Relaxed structures: SnAs

The outermost plane of Sn on both faces of a (100) film of SnAs was replaced by Ga, In or Pb. The film has 8 atoms in its cell. They relaxed, at the in-plane lattice that an earlier step gave it.

A (100) film of SnAs, about 8 Å thick, relaxed in PBEsol (VASP):
8
Lattice="3.9648 0 0 0 6.1365 0 0 0 18.9377" pbc="T T F"
Sn 1.982 3.197 6.548
As 1.982 0.431 6.63
Sn 0 6.111 8.356
As 0 3.438 8.488
As 1.982 0.37 10.449
Sn 1.982 3.043 10.582
As 0 3.5 12.308
Sn 0 0.129 12.39

A (100) film of SnAs, about 8 Å thick, with Ga for the outermost Sn, relaxed in PBEsol (VASP):
8
Lattice="3.9648 0 0 0 6.1365 0 0 0 18.8441" pbc="T T F"
As 1.982 0.563 6.21
Ga 1.982 2.732 7.286
Sn 0 0.138 7.979
As 0 3.607 8.464
As 1.982 0.539 10.381
Sn 1.982 3.207 10.866
Ga 0 5.801 11.559
As 0 3.632 12.634

A (100) film of SnAs, about 8 Å thick, with In for the outermost Sn, relaxed in PBEsol (VASP):
8
Lattice="3.9648 0 0 0 6.1365 0 0 0 18.8441" pbc="T T F"
As 1.982 0.386 6.138
In 1.982 2.851 7.071
Sn 0 0.131 7.958
As 0 3.673 8.634
As 1.982 0.605 10.21
Sn 1.982 3.199 10.886
In 0 5.92 11.773
As 0 3.454 12.706

A (100) film of SnAs, about 8 Å thick, with Pb for the outermost Sn, relaxed in PBEsol (VASP):
8
Lattice="3.9648 0 0 0 6.1365 0 0 0 18.8441" pbc="T T F"
Pb 1.982 3.306 6.362
As 1.982 0.407 6.629
Sn 0 6.067 8.352
As 0 3.397 8.454
As 1.982 0.329 10.39
Sn 1.982 2.999 10.492
As 0 3.475 12.215
Pb 0 0.238 12.482
